Relaxed structures: ZnSiO3

In ZnSiO3, every Si atom was replaced by Ge or Sn. Each began in the structure of ZnSiO3, and the atoms and the lattice relaxed within its symmetry.

ZnGeO3 (R3m), unstable to distortion according to a learned potential, relaxed in PBE+D3(BJ) (VASP):
{"group": "R3m", "cell": {"a": 3.106, "c": 21.31}, "sites": [["Ge", "3a", 0, 0, 0.8069], ["O", "3a", 0, 0, 0.1806], ["O", "3a", 0, 0, 0.4285], ["O", "3a", 0, 0, 0.966], ["Zn", "3a", 0, 0, 0.3149]]}

ZnGeO3 (R3m), held on the lattice of ZnSiO3, relaxed in PBE+D3(BJ) (VASP):
{"group": "R3m", "cell": {"a": 2.917, "c": 21.505}, "sites": [["Ge", "3a", 0, 0, 0.1911], ["O", "3a", 0, 0, 0.0443], ["O", "3a", 0, 0, 0.5731], ["O", "3a", 0, 0, 0.8166], ["Zn", "3a", 0, 0, 0.6779]]}
